Relaxed structures: Ba2MnAs2O8

One point defect at a time was put into Ba2MnAs2O8: O vacancy (site 2 of 4); As vacancy. The perfect cell has 26 atoms. Its lattice was held, and the atoms relaxed.

Ba2MnAs2O8 (P-1), spin-polarized, relaxed in HSE06:
{"group": "P-1", "cell": {"a": 5.387, "b": 5.934, "c": 7.167, "alpha": 74.76, "beta": 82.83, "gamma": 74.69}, "sites": [["As", "2i", 0.3609, 0.1171, 0.2406], ["Ba", "2i", 0.2444, 0.5245, 0.6924], ["Mn", "1a", 0, 0, 0], ["O", "2i", 0.1672, 0.2543, 0.0505], ["O", "2i", 0.2613, 0.2947, 0.3974], ["O", "2i", 0.3128, 0.8379, 0.3119], ["O", "2i", 0.3295, 0.8753, 0.8288]]}

Ba2MnAs2O8 (P-1), spin-polarized, relaxed in PBEsol:
{"group": "P-1", "cell": {"a": 5.308, "b": 5.808, "c": 7.128, "alpha": 74.97, "beta": 83.43, "gamma": 75.75}, "sites": [["As", "2i", 0.3609, 0.1073, 0.2458], ["Ba", "2i", 0.24, 0.5222, 0.6935], ["Mn", "1a", 0, 0, 0], ["O", "2i", 0.1625, 0.2593, 0.054], ["O", "2i", 0.2689, 0.2845, 0.4086], ["O", "2i", 0.2989, 0.823, 0.308], ["O", "2i", 0.3213, 0.8889, 0.8245]]}

Ba2MnAs2O8 (P-1), spin-polarized, relaxed in r2SCAN:
{"group": "P-1", "cell": {"a": 5.273, "b": 5.751, "c": 7.25, "alpha": 75.27, "beta": 83.84, "gamma": 76.95}, "sites": [["As", "2i", 0.3622, 0.1041, 0.2455], ["Ba", "2i", 0.2363, 0.517, 0.6937], ["Mn", "1a", 0, 0, 0], ["O", "2i", 0.1719, 0.2641, 0.0576], ["O", "2i", 0.2795, 0.2748, 0.4089], ["O", "2i", 0.2889, 0.8222, 0.3007], ["O", "2i", 0.3182, 0.9015, 0.8182]]}

Ba2MnAs2O8 (P-1), spin-polarized, relaxed in r2SCAN+rVV10 (doubtful: it relaxed to a cell whose proportions differ from the given one's by over 8%):
{"group": "P-1", "cell": {"a": 5.144, "b": 5.566, "c": 7.327, "alpha": 75.86, "beta": 84.55, "gamma": 79.32}, "sites": [["As", "2i", 0.363, 0.096, 0.2482], ["Ba", "2i", 0.2262, 0.5062, 0.6954], ["Mn", "1a", 0, 0, 0], ["O", "2i", 0.1818, 0.2739, 0.0625], ["O", "2i", 0.2702, 0.8101, 0.2904], ["O", "2i", 0.2908, 0.2601, 0.4164], ["O", "2i", 0.3091, 0.9194, 0.8101]]}

A neutral O vacancy (site 2 of 4) in Ba2MnAs2O8 (P-1), 26-atom cell, spin-polarized, relaxed in HSE06:
25
Lattice="-3.8582 5.6958 -0.1458 -0.7535 -3.9166 6.9509 6.9132 5.7719 0.0225" pbc="T T T"
Mn -3.641 5.592 0.17
O 2.867 7.258 0.31
O 1.264 1.681 0.53
O 0.01 6.807 1
O 5.452 6.695 1.214
O -2.228 5.204 1.734
As 3.829 6.776 1.65
As 2.282 1.153 1.884
Ba -0.466 3.289 2.013
Ba 5.119 3.302 2.084
O 3.212 5.312 2.201
O 3.699 8.086 2.708
O -1.347 -0.623 4.142
O 0.097 5.116 4.071
O 4.16 2.244 4.499
O -0.699 2.137 4.72
Ba 2.676 4.469 4.795
Ba -2.732 4.091 4.898
As -1.456 0.693 5.177
As 3.795 0.776 5.221
O -3.085 0.941 5.551
O 2.214 0.739 5.815
O 1.068 6.149 6.329
O -0.558 0.232 6.546
Mn 0.661 1.929 6.738

A neutral O vacancy (site 2 of 4) in Ba2MnAs2O8 (P-1), 26-atom cell, spin-polarized, relaxed in PBEsol:
25
Lattice="-3.8592 5.6407 -0.1279 -0.7191 -3.8343 6.9173 6.7548 5.6079 0.0155" pbc="T T T"
Mn -3.632 5.527 0.181
O 2.766 7.138 0.318
O 1.233 1.649 0.558
O -0.018 6.665 1.041
O 5.344 6.436 1.264
O -2.316 5.07 1.734
As 3.699 6.582 1.677
As 2.246 1.081 1.93
Ba 1.211 8.893 1.921
Ba -0.48 3.242 2.02
O 3.014 5.114 2.188
O 3.604 7.899 2.758
O -0.027 5.038 4.01
O -1.365 -0.587 4.087
O 4.129 2.242 4.432
O -0.649 2.189 4.73
Ba 2.546 4.36 4.764
Ba -2.77 4.044 4.891
As -1.454 0.734 5.142
As 3.713 0.771 5.152
O -3.095 1.025 5.518
O 2.114 0.776 5.751
O 0.992 6.039 6.286
O -0.564 0.222 6.521
Mn 0.609 1.925 6.714

A neutral O vacancy (site 2 of 4) in Ba2MnAs2O8 (P-1), 26-atom cell, spin-polarized, relaxed in r2SCAN:
25
Lattice="-3.8946 5.6571 -0.1219 -0.6721 -3.7985 7.0396 6.6489 5.5096 0.0253" pbc="T T T"
Mn -3.675 5.557 0.158
O 2.71 7.104 0.367
O 1.287 1.652 0.568
O -0.076 6.533 1.16
O 5.232 6.331 1.3
As 3.603 6.499 1.713
O -2.415 5.088 1.8
As 2.213 1.056 1.966
Ba -0.478 3.292 2.041
Ba 1.127 8.85 1.986
O 2.883 5.036 2.165
O 3.522 7.766 2.831
O -1.407 -0.49 4.126
O -0.114 5.055 4.109
O 4.195 2.202 4.583
O -0.656 2.225 4.849
Ba -2.824 4.069 4.945
Ba 2.458 4.259 4.855
As -1.468 0.781 5.224
As 3.704 0.744 5.261
O -3.093 1.075 5.612
O 2.102 0.827 5.808
O 0.878 5.967 6.415
O -0.613 0.203 6.585
Mn 0.607 1.883 6.894

A neutral O vacancy (site 2 of 4) in Ba2MnAs2O8 (P-1), 26-atom cell, spin-polarized, relaxed in r2SCAN+rVV10 (doubtful: it relaxed to a cell whose proportions differ from the given one's by over 8%):
25
Lattice="-3.9155 5.6122 -0.1165 -0.5731 -3.6892 7.1272 6.3659 5.2474 0.0364" pbc="T T T"
Mn -3.707 5.513 0.121
O 2.54 6.923 0.439
O 1.312 1.617 0.581
O -0.178 6.271 1.293
O 4.998 6.022 1.354
O -2.574 4.983 1.839
As 3.378 6.227 1.778
As 2.126 0.973 2.023
Ba -0.48 3.307 2.042
Ba 0.994 8.663 2.043
O 2.613 4.762 2.161
O 3.328 7.451 2.939
O -1.397 -0.361 4.105
O -0.267 5.002 4.131
O 4.253 2.144 4.722
Ba 2.236 3.999 4.925
O -0.627 2.294 5.002
Ba -2.906 4.038 4.984
As 3.627 0.7 5.318
As -1.465 0.84 5.271
O -3.088 1.135 5.656
O 2.006 0.926 5.763
O 0.663 5.75 6.513
O -0.659 0.166 6.621
Mn 0.543 1.844 7.007
